Relaxed structures: SnGe3

In SnGe3, one Ge atom in 36 (site 4 of 6) was replaced by P or Ga. All runs used one cell of 48 atoms, in which the atoms and the lattice relaxed.

SnGe3 (P-6m2), relaxed in r2SCAN (our DFT code):
{"group": "P-6m2", "cell": {"a": 4.175, "c": 27.398}, "sites": [["Ge", "2g", 0, 0, 0.0731], ["Ge", "2g", 0, 0, 0.1624], ["Ge", "2g", 0, 0, 0.4269], ["Ge", "2h", "1/3", "2/3", 0.2946], ["Ge", "2i", "2/3", "1/3", 0.0455], ["Ge", "2i", "2/3", "1/3", 0.4544], ["Sn", "2g", 0, 0, 0.3303], ["Sn", "2h", "1/3", "2/3", 0.1981]]}

SnGe3 (P-6m2), relaxed in PBEsol (our DFT code):
{"group": "P-6m2", "cell": {"a": 4.167, "c": 27.348}, "sites": [["Ge", "2g", 0, 0, 0.073], ["Ge", "2g", 0, 0, 0.1624], ["Ge", "2g", 0, 0, 0.4271], ["Ge", "2h", "1/3", "2/3", 0.2947], ["Ge", "2i", "2/3", "1/3", 0.0455], ["Ge", "2i", "2/3", "1/3", 0.4544], ["Sn", "2g", 0, 0, 0.3305], ["Sn", "2h", "1/3", "2/3", 0.1983]]}

SnGe3 (P-6m2), relaxed in rev-vdW-DF2 (CP2K):
{"group": "P-6m2", "cell": {"a": 4.248, "c": 27.881}, "sites": [["Ge", "2g", 0, 0, 0.0732], ["Ge", "2g", 0, 0, 0.1625], ["Ge", "2g", 0, 0, 0.4268], ["Ge", "2h", "1/3", "2/3", 0.2948], ["Ge", "2i", "2/3", "1/3", 0.0455], ["Ge", "2i", "2/3", "1/3", 0.4544], ["Sn", "2g", 0, 0, 0.3303], ["Sn", "2h", "1/3", "2/3", 0.198]]}

P substituting for Ge (site 4 of 6) in SnGe3 (P-6m2), 1 in 36, relaxed in r2SCAN (our DFT code):
{"group": "P31m", "cell": {"a": 7.234, "c": 27.34}, "sites": [["Ge", "1a", 0, 0, 0.7053], ["Ge", "2b", "1/3", "2/3", 0.2935], ["Ge", "2b", "1/3", "2/3", 0.7054], ["Ge", "3c", 0, 0.3301, 0.4275], ["Ge", "3c", 0, 0.332, 0.0727], ["Ge", "3c", 0, 0.3333, 0.8372], ["Ge", "3c", 0, 0.3334, 0.5735], ["Ge", "3c", 0, 0.3335, 0.9268], ["Ge", "3c", 0, 0.3336, 0.1625], ["Ge", "3c", 0, 0.6664, 0.4545], ["Ge", "3c", 0, 0.6668, 0.5459], ["Ge", "3c", 0, 0.6669, 0.9543], ["Ge", "3c", 0, 0.6671, 0.0455], ["P", "1a", 0, 0, 0.2943], ["Sn", "1a", 0, 0, 0.1973], ["Sn", "1a", 0, 0, 0.8024], ["Sn", "2b", "1/3", "2/3", 0.1969], ["Sn", "2b", "1/3", "2/3", 0.8024], ["Sn", "3c", 0, 0.33, 0.3305], ["Sn", "3c", 0, 0.3334, 0.6705]]}

P substituting for Ge (site 4 of 6) in SnGe3 (P-6m2), 1 in 36, relaxed in PBEsol (our DFT code):
{"group": "P31m", "cell": {"a": 7.224, "c": 27.273}, "sites": [["Ge", "1a", 0, 0, 0.7052], ["Ge", "2b", "1/3", "2/3", 0.2937], ["Ge", "2b", "1/3", "2/3", 0.7052], ["Ge", "3c", 0, 0.3302, 0.4274], ["Ge", "3c", 0, 0.3319, 0.0728], ["Ge", "3c", 0, 0.3333, 0.8377], ["Ge", "3c", 0, 0.3334, 0.1628], ["Ge", "3c", 0, 0.3337, 0.5727], ["Ge", "3c", 0, 0.3338, 0.9275], ["Ge", "3c", 0, 0.6665, 0.4541], ["Ge", "3c", 0, 0.6672, 0.5458], ["Ge", "3c", 0, 0.6674, 0.9546], ["Ge", "3c", 0, 0.6676, 0.046], ["P", "1a", 0, 0, 0.2944], ["Sn", "1a", 0, 0, 0.1977], ["Sn", "1a", 0, 0, 0.802], ["Sn", "2b", "1/3", "2/3", 0.1972], ["Sn", "2b", "1/3", "2/3", 0.802], ["Sn", "3c", 0, 0.3292, 0.3305], ["Sn", "3c", 0, 0.3334, 0.6696]]}

P substituting for Ge (site 4 of 6) in SnGe3 (P-6m2), 1 in 36, relaxed in rev-vdW-DF2 (CP2K):
{"group": "P31m", "cell": {"a": 7.363, "c": 27.829}, "sites": [["Ge", "1a", 0, 0, 0.2948], ["Ge", "2b", "1/3", "2/3", 0.2947], ["Ge", "2b", "1/3", "2/3", 0.7064], ["Ge", "3c", 0, 0.3325, 0.9541], ["Ge", "3c", 0, 0.3327, 0.0454], ["Ge", "3c", 0, 0.3331, 0.4542], ["Ge", "3c", 0, 0.3336, 0.5458], ["Ge", "3c", 0, 0.6662, 0.0728], ["Ge", "3c", 0, 0.6665, 0.4269], ["Ge", "3c", 0, 0.6666, 0.8373], ["Ge", "3c", 0, 0.6666, 0.1624], ["Ge", "3c", 0, 0.6682, 0.927], ["Ge", "3c", 0, 0.6701, 0.5727], ["P", "1a", 0, 0, 0.7055], ["Sn", "1a", 0, 0, 0.1978], ["Sn", "1a", 0, 0, 0.8026], ["Sn", "2b", "1/3", "2/3", 0.1978], ["Sn", "2b", "1/3", "2/3", 0.8032], ["Sn", "3c", 0, 0.6666, 0.3301], ["Sn", "3c", 0, 0.6703, 0.6696]]}

Ga substituting for Ge (site 4 of 6) in SnGe3 (P-6m2), 1 in 36, relaxed in r2SCAN (our DFT code):
{"group": "P31m", "cell": {"a": 7.215, "c": 27.484}, "sites": [["Ga", "1a", 0, 0, 0.2943], ["Ge", "1a", 0, 0, 0.7056], ["Ge", "2b", "1/3", "2/3", 0.296], ["Ge", "2b", "1/3", "2/3", 0.7057], ["Ge", "3c", 0, 0.3321, 0.1619], ["Ge", "3c", 0, 0.3333, 0.8377], ["Ge", "3c", 0, 0.3334, 0.9268], ["Ge", "3c", 0, 0.3336, 0.5732], ["Ge", "3c", 0, 0.3343, 0.073], ["Ge", "3c", 0, 0.3351, 0.4264], ["Ge", "3c", 0, 0.6669, 0.9543], ["Ge", "3c", 0, 0.6671, 0.5455], ["Ge", "3c", 0, 0.6672, 0.0449], ["Ge", "3c", 0, 0.6676, 0.4547], ["Sn", "1a", 0, 0, 0.1992], ["Sn", "1a", 0, 0, 0.8017], ["Sn", "2b", "1/3", "2/3", 0.1989], ["Sn", "2b", "1/3", "2/3", 0.8018], ["Sn", "3c", 0, 0.3289, 0.33], ["Sn", "3c", 0, 0.3335, 0.6695]]}

Ga substituting for Ge (site 4 of 6) in SnGe3 (P-6m2), 1 in 36, relaxed in PBEsol (our DFT code):
{"group": "P31m", "cell": {"a": 7.207, "c": 27.417}, "sites": [["Ga", "1a", 0, 0, 0.7058], ["Ge", "1a", 0, 0, 0.2947], ["Ge", "2b", "1/3", "2/3", 0.2945], ["Ge", "2b", "1/3", "2/3", 0.7038], ["Ge", "3c", 0, 0.3322, 0.5454], ["Ge", "3c", 0, 0.3328, 0.9549], ["Ge", "3c", 0, 0.3329, 0.4544], ["Ge", "3c", 0, 0.3331, 0.0457], ["Ge", "3c", 0, 0.6649, 0.573], ["Ge", "3c", 0, 0.6656, 0.9272], ["Ge", "3c", 0, 0.6664, 0.4272], ["Ge", "3c", 0, 0.6666, 0.0731], ["Ge", "3c", 0, 0.6667, 0.1624], ["Ge", "3c", 0, 0.6677, 0.8381], ["Sn", "1a", 0, 0, 0.1985], ["Sn", "1a", 0, 0, 0.8009], ["Sn", "2b", "1/3", "2/3", 0.1984], ["Sn", "2b", "1/3", "2/3", 0.8008], ["Sn", "3c", 0, 0.6665, 0.3309], ["Sn", "3c", 0, 0.6715, 0.6694]]}

Ga substituting for Ge (site 4 of 6) in SnGe3 (P-6m2), 1 in 36, relaxed in rev-vdW-DF2 (CP2K):
{"group": "P31m", "cell": {"a": 7.349, "c": 27.952}, "sites": [["Ga", "1a", 0, 0, 0.7071], ["Ge", "1a", 0, 0, 0.2946], ["Ge", "2b", "1/3", "2/3", 0.2945], ["Ge", "2b", "1/3", "2/3", 0.7034], ["Ge", "3c", 0, 0.3323, 0.5454], ["Ge", "3c", 0, 0.3327, 0.9549], ["Ge", "3c", 0, 0.333, 0.4544], ["Ge", "3c", 0, 0.3331, 0.0457], ["Ge", "3c", 0, 0.6651, 0.5733], ["Ge", "3c", 0, 0.6653, 0.927], ["Ge", "3c", 0, 0.6664, 0.4269], ["Ge", "3c", 0, 0.6666, 0.0733], ["Ge", "3c", 0, 0.6666, 0.1624], ["Ge", "3c", 0, 0.6669, 0.8381], ["Sn", "1a", 0, 0, 0.198], ["Sn", "1a", 0, 0, 0.8019], ["Sn", "2b", "1/3", "2/3", 0.198], ["Sn", "2b", "1/3", "2/3", 0.8009], ["Sn", "3c", 0, 0.6665, 0.3305], ["Sn", "3c", 0, 0.6732, 0.6698]]}
